Relaxed structures from a DFT study of interstitial B in CdS (P63mc)

They can include metastable forms and reference structures, such as a clean host or a free molecule. Learned potentials proposed many of the starting structures, and made any amorphous part.

A periodic cell (BCd24S24, charge +2, net moment 1 μB), relaxed in HSE06:
49
Lattice="8.2872 0 -6.7361 -4.1436 7.1769 -6.7361 4.1436 7.1769 6.7361" pbc="T T T"
S 3.063 6.41 -11.048
B 4.836 6.621 -10.907
Cd 6.062 8.549 -10.11
S 2.061 8.441 -7.555
S 6.164 8.376 -7.604
S 4.128 4.744 -7.449
Cd 2.094 6.07 -6.763
Cd 4.147 9.633 -6.778
Cd 8.24 2.507 -6.727
Cd 6.202 6.026 -6.703
S -2.184 5.418 -4.443
S 8.192 9.335 -4.27
S 8.26 2.715 -4.216
S 2.093 6.008 -4.241
S 6.144 5.954 -4.182
S -0.058 9.497 -4.212
S 4.118 9.539 -4.242
S 4.1 2.34 -4.119
Cd 2.033 8.361 -3.362
Cd 2.008 1.208 -3.288
Cd 6.291 1.502 -3.298
Cd 4.105 4.749 -3.34
Cd 0.174 4.79 -3.288
Cd 6.094 8.282 -3.302
Cd 3.705 11.722 -3.262
Cd 8.29 5.034 -3.246
Cd 8.121 11.419 -3.08
S 0.008 11.891 -0.954
S 4.207 11.974 -0.866
S 1.996 1.217 -0.764
S 4.111 4.791 -0.809
S -0.018 4.883 -0.83
S 2.081 8.416 -0.845
S 6.18 8.391 -0.8
S 10.34 8.463 -0.816
S 8.339 4.895 -0.71
Cd 2.065 13.134 -0.314
Cd 10.499 6.058 -0.206
Cd -0.033 9.534 -0.07
Cd 4.101 2.402 -0.002
Cd 2.07 6.04 0.012
Cd 6.17 5.998 -0.009
Cd 4.126 9.581 0.038
Cd 8.236 9.51 0.116
S 6.149 6.019 2.538
S 2.077 6.066 2.538
S 4.142 9.631 2.559
Cd 4.062 4.731 3.241
Cd 2.103 8.428 3.384

A periodic cell (BCd24S24, charge +1), relaxed in HSE06:
49
Lattice="8.2872 0 -6.7361 -4.1436 7.1769 -6.7361 4.1436 7.1769 6.7361" pbc="T T T"
Cd 4.24 4.844 -10.084
Cd 2.205 8.447 -10.103
S 2.091 8.362 -7.58
S 4.215 4.827 -7.549
S 6.242 8.373 -7.54
B 6.572 1.451 -7.377
Cd 2.121 6.009 -6.705
Cd 6.31 5.998 -6.685
Cd -2.01 6.057 -6.699
Cd 4.143 9.484 -6.695
Cd 0.08 9.592 -6.683
Cd 3.841 2.571 -6.607
Cd 6.236 12.752 -6.59
S 4.232 2.427 -4.17
S -1.99 6.024 -4.175
S 2.17 6.016 -4.174
S 6.311 6.025 -4.159
S 0.107 9.6 -4.153
S 4.205 9.625 -4.171
S 8.299 9.656 -4.246
S 6.292 13.209 -4.161
S 8.422 2.451 -4.13
Cd 6.262 8.419 -3.373
Cd 0.104 12 -3.387
Cd 2.165 1.232 -3.29
Cd 4.241 4.831 -3.341
Cd 8.369 4.827 -3.329
Cd 0.083 4.863 -3.337
Cd -1.958 8.404 -3.331
Cd 2.168 8.399 -3.319
Cd 4.209 12.008 -3.331
S 9.442 7.808 -1.317
S 2.146 1.26 -0.779
S 8.259 4.697 -0.794
S 0.076 4.838 -0.817
S 4.225 4.786 -0.817
S 2.103 8.392 -0.774
S 6.14 8.385 -0.83
S 0.082 12.006 -0.844
S 4.186 12.019 -0.805
Cd 0.01 9.598 -0.059
Cd 2.16 5.968 -0.033
Cd 6.252 6.005 0.047
Cd 4.133 9.652 0.007
Cd 0.1 2.478 0.084
S 2.157 5.973 2.508
S 6.304 6.048 2.568
S 4.261 9.642 2.557
Cd 2.143 8.43 2.841

A periodic cell (BCd24S24, net moment 1 μB), relaxed in HSE06:
49
Lattice="8.2872 0 -6.7361 -4.1436 7.1769 -6.7361 4.1436 7.1769 6.7361" pbc="T T T"
Cd 4.137 4.832 -10.116
S 4.15 4.795 -7.584
S 6.191 8.386 -7.577
S 2.064 8.356 -7.508
Cd 4.161 2.419 -6.751
Cd 2.07 5.963 -6.744
Cd 6.2 5.984 -6.719
Cd 0.002 9.55 -6.698
Cd 4.103 9.581 -6.709
Cd 6.244 13.175 -6.648
S -2.066 5.966 -4.276
S 4.214 2.419 -4.239
S 2.11 5.994 -4.211
S 6.167 6.075 -4.193
S 0.201 9.567 -4.16
S 4.217 9.625 -4.178
S 8.304 9.623 -4.217
S 6.225 13.254 -4.133
B 8.046 2.66 -3.91
Cd 0.025 4.816 -3.468
Cd 4.152 4.777 -3.36
Cd 4.158 12.018 -3.373
Cd 6.359 1.336 -3.317
Cd -1.773 8.24 -3.305
Cd 2.231 8.355 -3.313
Cd 6.263 8.441 -3.329
Cd 8.143 4.861 -3.194
S 2.19 1.139 -1.028
S -0.043 4.827 -0.933
S 10.324 8.34 -0.89
S 4.111 4.761 -0.819
S 2.067 8.322 -0.784
S 6.221 8.376 -0.798
S 4.148 11.935 -0.83
S -0.026 11.96 -0.824
S 8.288 4.831 -0.682
Cd 0.031 2.337 -0.584
Cd 2.067 13.16 -0.085
Cd 6.156 5.978 0.021
Cd -0.002 9.564 -0.015
Cd 4.127 9.553 0.004
Cd 2.029 5.911 0.053
S 1.121 2.639 1.78
S 6.175 5.94 2.541
S 4.168 9.565 2.549
S 1.999 5.981 2.577
Cd 6.311 8.354 3.185
Cd 2.061 8.367 3.29
Cd 4.075 4.786 3.372

A periodic cell (BCd24S24, charge -1), relaxed in HSE06:
49
Lattice="8.2872 0 -6.7361 -4.1436 7.1769 -6.7361 4.1436 7.1769 6.7361" pbc="T T T"
Cd 2.455 8.15 -9.874
S 6.199 8.429 -7.709
S 4.109 4.729 -7.592
S 2.259 8.354 -7.385
Cd 6.105 6.05 -6.817
Cd 8.022 2.47 -6.706
Cd 2.104 5.94 -6.678
Cd 4.253 9.695 -6.703
Cd 4.079 2.293 -6.447
S -0.059 9.58 -4.484
B 4.111 2.733 -4.284
S 6.193 6.172 -4.29
S 8.269 9.611 -4.334
S 6.3 13.133 -4.305
S 8.229 2.513 -4.183
S -2.11 5.996 -4.209
S 2.005 6.118 -4.173
S 4.147 9.767 -4.183
Cd 4.131 4.817 -3.549
Cd -2.07 8.44 -3.531
Cd 2.029 8.538 -3.517
Cd 0.001 4.855 -3.376
Cd 8.186 4.937 -3.402
Cd 6.189 8.508 -3.399
Cd 4.128 12.202 -3.394
Cd 8.305 11.917 -3.348
S 4.094 1.506 -2.992
S 2.047 8.43 -0.951
S 10.227 8.413 -0.959
S -0.057 11.957 -0.978
S -0.084 4.833 -0.851
S 4.086 4.871 -0.927
S 8.249 4.876 -0.868
S 6.176 8.429 -0.895
S 4.109 12.069 -0.858
S 1.756 1.173 -0.682
Cd 4.081 2.382 -0.43
Cd 2.028 6.021 -0.106
Cd 6.124 6.042 -0.089
Cd 10.364 6.057 -0.115
Cd -0.025 9.584 -0.115
Cd 4.116 9.629 -0.133
Cd 1.975 13.122 0.001
S 2.012 6.034 2.443
S 4.091 9.655 2.439
S 6.089 5.948 2.453
Cd 4.027 4.707 3.207
Cd 2.022 8.426 3.261
Cd 5.734 8.164 3.548

A periodic cell (BCd24S24, charge +2, net moment 1 μB), relaxed in HSE06:
49
Lattice="8.2872 0 -6.7361 -4.1436 7.1769 -6.7361 4.1436 7.1769 6.7361" pbc="T T T"
B 4.168 7.205 -11.377
S 4.113 4.761 -7.471
S 2.064 8.392 -7.475
S 6.24 8.364 -7.472
Cd 2.046 5.987 -6.74
Cd 6.197 5.96 -6.74
Cd 4.159 9.562 -6.733
S 8.307 1.911 -4.278
S -2.502 6.263 -4.26
S 6.692 13.439 -4.296
S 4.071 2.453 -4.227
S 6.215 5.916 -4.207
S 2.023 6.032 -4.207
S 8.296 9.481 -4.219
S 0.116 9.631 -4.223
S 4.224 9.593 -4.202
Cd 4.094 4.829 -3.372
Cd 6.235 8.305 -3.365
Cd 2.149 8.409 -3.359
Cd 8.303 4.984 -3.251
Cd 5.993 1.345 -3.187
Cd 0.232 4.639 -3.234
Cd -1.809 8.536 -3.181
Cd 8.294 11.702 -3.185
Cd 3.91 11.842 -3.227
S 2.096 1.232 -0.886
S 4.135 4.796 -0.851
S 10.31 8.362 -0.889
S 0.016 11.918 -0.884
S -0.027 4.745 -0.779
S 8.313 4.773 -0.784
S 2.083 8.355 -0.842
S 6.197 8.357 -0.846
S 4.106 11.984 -0.769
Cd -0.027 2.299 -0.091
Cd 10.423 5.988 -0.094
Cd 1.998 13.219 -0.068
Cd 4.116 2.431 -0.005
Cd 2.066 5.973 -0.036
Cd 6.201 5.973 -0.046
Cd 8.262 9.513 -0.009
Cd 0.052 9.568 0
Cd 4.142 9.554 -0.034
S 2.091 5.906 2.498
S 6.272 6.035 2.492
S 4.089 9.576 2.502
Cd 4.215 4.832 3.34
Cd 2.076 8.296 3.334
Cd 6.177 8.412 3.337

A periodic cell (BCd24S24, charge +3), relaxed in DD-RSH-CAM:
49
Lattice="8.2872 0 -6.7361 -4.1436 7.1769 -6.7361 4.1436 7.1769 6.7361" pbc="T T T"
B 4.161 7.187 -11.066
S 4.132 4.753 -7.504
S 2.048 8.382 -7.511
S 6.241 8.379 -7.516
Cd 2.066 5.978 -6.767
Cd 6.2 5.98 -6.767
Cd 4.144 9.555 -6.775
S 8.303 1.844 -4.261
S -2.538 6.273 -4.263
S 6.72 13.447 -4.269
S 4.02 2.479 -4.237
S 6.196 5.939 -4.234
S 2.035 6.034 -4.234
S 8.297 9.421 -4.232
S 4.216 9.581 -4.241
S 0.164 9.66 -4.237
Cd 4.105 4.852 -3.368
Cd 6.198 8.318 -3.359
Cd 2.166 8.384 -3.361
Cd 5.911 1.377 -3.201
Cd 0.347 4.594 -3.197
Cd 8.287 5.179 -3.204
Cd -1.732 8.569 -3.203
Cd 8.308 11.611 -3.197
Cd 3.797 11.756 -3.2
S 2.082 1.223 -0.855
S 4.13 4.794 -0.856
S 2.088 8.363 -0.852
S 10.321 8.36 -0.858
S 0.018 11.928 -0.856
S -0.008 4.76 -0.766
S 8.297 4.789 -0.771
S 6.197 8.351 -0.85
S 4.12 11.958 -0.768
Cd -0.03 2.341 -0.126
Cd 10.405 5.974 -0.125
Cd 2.041 13.193 -0.129
Cd 4.116 2.434 -0.01
Cd 2.087 5.994 -0.02
Cd 6.178 5.977 -0.018
Cd 4.147 9.529 -0.008
Cd 8.253 9.513 -0.012
Cd 0.053 9.56 -0.007
S 2.103 5.925 2.512
S 6.257 6.038 2.514
S 4.094 9.574 2.522
Cd 4.196 4.844 3.363
Cd 2.1 8.307 3.36
Cd 6.167 8.394 3.364

A periodic cell (BCd24S24, charge +2, net moment 1 μB), relaxed in DD-RSH-CAM:
49
Lattice="8.2872 0 -6.7361 -4.1436 7.1769 -6.7361 4.1436 7.1769 6.7361" pbc="T T T"
S 3.053 6.405 -11.048
B 4.825 6.621 -10.909
Cd 6.071 8.555 -10.109
S 2.062 8.44 -7.555
S 6.162 8.373 -7.605
S 4.13 4.743 -7.449
Cd 2.097 6.069 -6.762
Cd 4.147 9.634 -6.778
Cd 8.238 2.509 -6.726
Cd 6.202 6.025 -6.7
S -2.193 5.42 -4.441
S 8.19 9.328 -4.272
S 8.264 2.714 -4.214
S 2.093 6.007 -4.241
S 6.143 5.95 -4.18
S -0.05 9.496 -4.216
S 4.12 9.54 -4.243
S 4.099 2.336 -4.115
Cd 2.037 8.358 -3.362
Cd 2.005 1.209 -3.286
Cd 6.293 1.501 -3.299
Cd 4.104 4.747 -3.341
Cd 0.167 4.796 -3.289
Cd 6.092 8.279 -3.303
Cd 3.719 11.73 -3.268
Cd 8.29 5.034 -3.244
Cd 8.114 11.415 -3.082
S 0.009 11.89 -0.958
S 4.211 11.974 -0.868
S 1.994 1.216 -0.759
S 4.111 4.792 -0.809
S -0.018 4.884 -0.83
S 2.082 8.417 -0.845
S 6.182 8.393 -0.8
S 10.339 8.464 -0.816
S 8.339 4.896 -0.705
Cd 2.067 13.131 -0.313
Cd 10.5 6.058 -0.205
Cd -0.033 9.534 -0.071
Cd 4.101 2.402 -0.005
Cd 2.069 6.04 0.012
Cd 6.17 6 -0.007
Cd 4.127 9.582 0.039
Cd 8.236 9.512 0.119
S 6.15 6.021 2.54
S 2.077 6.068 2.539
S 4.142 9.636 2.56
Cd 4.061 4.731 3.239
Cd 2.103 8.429 3.384

A periodic cell (BCd24S24, charge +1), relaxed in DD-RSH-CAM:
49
Lattice="8.2872 0 -6.7361 -4.1436 7.1769 -6.7361 4.1436 7.1769 6.7361" pbc="T T T"
Cd 4.238 4.845 -10.083
Cd 2.203 8.447 -10.1
S 2.089 8.361 -7.579
S 4.216 4.825 -7.548
S 6.242 8.375 -7.54
B 6.572 1.449 -7.381
Cd 2.123 6.008 -6.706
Cd 6.309 6 -6.684
Cd -2.009 6.055 -6.7
Cd 4.141 9.483 -6.696
Cd 0.079 9.592 -6.682
Cd 3.84 2.566 -6.611
Cd 6.233 12.756 -6.593
S 4.234 2.426 -4.172
S -1.991 6.023 -4.175
S 2.172 6.016 -4.174
S 6.311 6.025 -4.158
S 0.108 9.599 -4.151
S 4.204 9.626 -4.17
S 8.297 9.659 -4.248
S 6.292 13.211 -4.162
S 8.421 2.45 -4.126
Cd 6.262 8.419 -3.374
Cd 0.105 11.999 -3.387
Cd 2.167 1.233 -3.292
Cd 4.241 4.83 -3.341
Cd 8.369 4.828 -3.328
Cd 0.083 4.863 -3.339
Cd -1.958 8.403 -3.331
Cd 2.17 8.399 -3.316
Cd 4.21 12.01 -3.331
S 9.441 7.808 -1.319
S 2.147 1.257 -0.781
S 8.256 4.695 -0.794
S 0.072 4.841 -0.82
S 4.226 4.785 -0.817
S 2.103 8.39 -0.768
S 6.137 8.383 -0.832
S 0.082 12.009 -0.845
S 4.187 12.02 -0.805
Cd 0.01 9.601 -0.061
Cd 2.16 5.965 -0.033
Cd 6.252 6.005 0.047
Cd 4.134 9.653 0.008
Cd 0.112 2.486 0.09
S 2.157 5.971 2.508
S 6.305 6.049 2.569
S 4.261 9.641 2.559
Cd 2.139 8.429 2.84

A periodic cell (BCd24S24, net moment 1 μB), relaxed in DD-RSH-CAM:
49
Lattice="8.2872 0 -6.7361 -4.1436 7.1769 -6.7361 4.1436 7.1769 6.7361" pbc="T T T"
Cd 4.139 4.832 -10.116
S 4.151 4.795 -7.585
S 6.189 8.387 -7.578
S 2.063 8.357 -7.504
Cd 4.161 2.419 -6.753
Cd 2.07 5.963 -6.745
Cd 6.199 5.986 -6.719
Cd -0.001 9.551 -6.696
Cd 4.103 9.581 -6.707
Cd 6.245 13.175 -6.649
S -2.067 5.966 -4.278
S 4.216 2.421 -4.242
S 2.11 5.995 -4.212
S 6.167 6.075 -4.192
S 0.205 9.565 -4.158
S 4.22 9.626 -4.177
S 8.302 9.624 -4.219
S 6.225 13.25 -4.133
B 8.047 2.659 -3.915
Cd 0.024 4.817 -3.47
Cd 4.151 4.778 -3.361
Cd 4.156 12.018 -3.372
Cd 6.35 1.328 -3.312
Cd -1.772 8.241 -3.308
Cd 2.234 8.355 -3.312
Cd 6.264 8.441 -3.328
Cd 8.15 4.87 -3.195
S 2.192 1.139 -1.031
S -0.046 4.829 -0.935
S 10.324 8.34 -0.89
S 4.11 4.761 -0.819
S 2.067 8.32 -0.781
S 6.22 8.376 -0.796
S 4.148 11.933 -0.829
S -0.026 11.96 -0.823
S 8.288 4.831 -0.682
Cd 0.034 2.339 -0.586
Cd 2.067 13.161 -0.087
Cd 6.156 5.977 0.021
Cd -0.003 9.564 -0.016
Cd 4.126 9.552 0.007
Cd 2.027 5.908 0.052
S 1.123 2.644 1.779
S 6.172 5.937 2.541
S 2.001 5.983 2.577
S 4.169 9.564 2.554
Cd 6.313 8.352 3.183
Cd 2.059 8.369 3.291
Cd 4.073 4.784 3.372

A periodic cell (BCd24S24, charge -1), relaxed in DD-RSH-CAM:
49
Lattice="8.2872 0 -6.7361 -4.1436 7.1769 -6.7361 4.1436 7.1769 6.7361" pbc="T T T"
Cd 2.453 8.148 -9.869
S 6.198 8.429 -7.714
S 4.108 4.726 -7.59
S 2.259 8.354 -7.377
Cd 6.105 6.051 -6.82
Cd 8.022 2.471 -6.703
Cd 2.102 5.94 -6.675
Cd 4.255 9.696 -6.7
Cd 4.079 2.289 -6.459
S -0.058 9.578 -4.49
B 4.112 2.73 -4.282
S 6.194 6.173 -4.292
S 8.267 9.609 -4.337
S 6.304 13.133 -4.307
S 8.227 2.514 -4.18
S -2.111 5.996 -4.206
S 2.004 6.118 -4.17
S 4.147 9.775 -4.179
Cd 4.132 4.824 -3.539
Cd -2.07 8.442 -3.536
Cd 2.031 8.539 -3.519
Cd -0.001 4.854 -3.375
Cd 8.187 4.938 -3.402
Cd 6.188 8.51 -3.4
Cd 4.128 12.211 -3.395
Cd 8.305 11.914 -3.348
S 4.095 1.506 -2.988
S 2.046 8.43 -0.954
S 10.231 8.412 -0.965
S -0.056 11.957 -0.981
S 4.085 4.866 -0.92
S 8.25 4.876 -0.868
S 6.172 8.427 -0.896
S 4.108 12.071 -0.858
S -0.084 4.833 -0.85
S 1.756 1.173 -0.674
Cd 4.081 2.376 -0.428
Cd 2.028 6.022 -0.106
Cd 6.124 6.041 -0.089
Cd 10.365 6.056 -0.117
Cd -0.026 9.584 -0.118
Cd 4.114 9.63 -0.134
Cd 1.975 13.121 0.003
S 2.013 6.035 2.443
S 4.094 9.655 2.437
S 6.086 5.947 2.452
Cd 4.026 4.704 3.204
Cd 2.022 8.428 3.255
Cd 5.737 8.163 3.552

A periodic cell (BCd24S24, charge +2, net moment 1 μB), relaxed in DD-RSH-CAM:
49
Lattice="8.2872 0 -6.7361 -4.1436 7.1769 -6.7361 4.1436 7.1769 6.7361" pbc="T T T"
B 4.17 7.203 -11.341
S 4.108 4.758 -7.473
S 2.062 8.389 -7.478
S 6.243 8.364 -7.475
Cd 2.038 5.981 -6.742
Cd 6.196 5.958 -6.742
Cd 4.157 9.562 -6.734
S 8.311 1.918 -4.254
S 6.685 13.435 -4.274
S 4.061 2.459 -4.233
S 6.224 5.899 -4.206
S 1.999 6.038 -4.206
S -2.491 6.259 -4.234
S 8.307 9.469 -4.222
S 0.13 9.647 -4.229
S 4.243 9.61 -4.2
Cd 4.081 4.842 -3.388
Cd 6.241 8.293 -3.373
Cd 2.166 8.418 -3.37
Cd 8.306 4.92 -3.263
Cd 5.977 1.353 -3.189
Cd 0.167 4.673 -3.249
Cd -1.787 8.551 -3.181
Cd 8.296 11.685 -3.186
Cd 3.973 11.881 -3.243
S 2.089 1.225 -0.883
S 4.13 4.794 -0.866
S 2.081 8.352 -0.853
S 6.195 8.357 -0.855
S 10.318 8.355 -0.887
S 0.011 11.927 -0.88
S -0.031 4.738 -0.781
S 8.312 4.775 -0.786
S 4.096 11.983 -0.771
Cd -0.026 2.3 -0.075
Cd 10.414 5.985 -0.074
Cd 4.108 2.43 -0.012
Cd 2.062 5.97 -0.039
Cd 6.195 5.97 -0.049
Cd 8.266 9.505 -0.016
Cd 0.056 9.574 -0.005
Cd 4.139 9.552 -0.036
Cd 1.995 13.216 -0.049
S 2.09 5.886 2.499
S 6.293 6.047 2.491
S 4.077 9.588 2.502
Cd 4.233 4.85 3.341
Cd 2.085 8.277 3.334
Cd 6.162 8.421 3.337

A periodic cell (BCd24S24, charge +1), relaxed in DD-RSH-CAM:
49
Lattice="8.2872 0 -6.7361 -4.1436 7.1769 -6.7361 4.1436 7.1769 6.7361" pbc="T T T"
S 3.021 6.493 -11.423
Cd 6.176 8.353 -10.057
Cd 4.483 4.568 -9.961
S 4.059 4.745 -7.53
S 1.997 8.311 -7.54
S 6.112 8.33 -7.535
Cd 8.202 9.497 -6.755
Cd 8.224 2.375 -6.742
Cd 1.942 5.904 -6.732
Cd 6.141 5.947 -6.699
Cd -0.088 9.507 -6.71
Cd 4.064 9.505 -6.66
S 4.072 2.349 -4.18
S 8.318 2.466 -4.2
S -1.979 5.963 -4.162
S 2.074 5.96 -4.211
S 6.143 5.972 -4.173
S -0.042 9.498 -4.185
S 8.205 9.522 -4.213
S 4.053 9.535 -4.149
B 5.818 12.976 -4.013
Cd 8.22 4.835 -3.36
Cd -0.031 11.877 -3.401
Cd 0.076 4.744 -3.327
Cd 4.095 4.754 -3.338
Cd 2.013 8.316 -3.314
Cd 6.12 8.356 -3.332
Cd 4.007 11.911 -3.278
Cd 6.216 1.546 -3.243
S 10.277 8.41 -0.88
S -0.034 11.883 -0.86
S 1.986 1.135 -0.79
S 4.063 4.716 -0.806
S 8.166 4.719 -0.809
S -0.079 4.76 -0.802
S 1.992 8.294 -0.783
S 6.139 8.324 -0.807
S 4.027 11.875 -0.758
Cd 10.278 5.95 -0.528
Cd 6.106 5.948 0.029
Cd 4.061 9.486 0.037
Cd 8.188 9.518 0.021
Cd 1.994 13.109 0.04
Cd 2.001 5.909 0.052
S 6.131 5.946 2.548
S 2.041 5.963 2.6
S 4.129 9.547 2.564
Cd 2.04 8.38 3.307
Cd 6.152 8.302 3.42

A periodic cell (BCd24S24, atomic moments summing to 0.6 μB), relaxed in r2SCAN+rVV10:
49
Lattice="8.2872 0 -6.7361 -4.1436 7.1769 -6.7361 4.1436 7.1769 6.7361" pbc="T T T"
Cd 4.147 4.804 -10.087
S 4.081 4.878 -7.562
S 1.98 8.335 -7.551
S 6.183 8.341 -7.579
Cd -2.11 6.018 -6.75
Cd 8.07 2.321 -6.688
Cd 1.982 5.972 -6.695
Cd 6.219 5.963 -6.729
Cd 4.075 9.408 -6.675
Cd 6.178 12.83 -6.672
Cd 4.164 2.56 -6.557
S 8.271 9.631 -4.3
S -2.085 5.982 -4.22
S 2.067 5.977 -4.164
S 6.259 6.001 -4.188
S 0.025 9.553 -4.197
S 6.218 13.199 -4.206
S 8.317 2.401 -4.145
S 4.196 9.548 -4.147
S 4.097 2.415 -4.042
Cd -0.033 4.787 -3.378
Cd -2.052 8.366 -3.377
Cd 2.098 8.38 -3.361
Cd 4.153 11.963 -3.385
Cd 2.04 1.175 -3.268
Cd 6.233 1.25 -3.345
Cd 4.181 4.838 -3.349
Cd 8.307 4.779 -3.319
Cd 6.304 8.376 -3.306
S 9.573 7.511 -1.605
S -0.058 4.722 -0.866
S 0.013 11.955 -0.913
S 4.082 11.972 -0.85
S 1.974 1.248 -0.755
S 8.18 4.595 -0.782
S 4.21 4.798 -0.827
S 2.061 8.348 -0.816
S 6.261 8.449 -0.782
B 10.236 8.702 -0.557
Cd 2.043 5.884 -0.198
Cd -0.043 9.567 -0.102
Cd 4.152 9.574 -0.076
Cd 4.086 2.408 -0.003
Cd 6.254 6.051 0.003
S 2.059 5.84 2.325
S 6.232 6.003 2.543
S 4.198 9.589 2.482
Cd 2.108 8.316 2.773
Cd 4.144 4.793 3.278
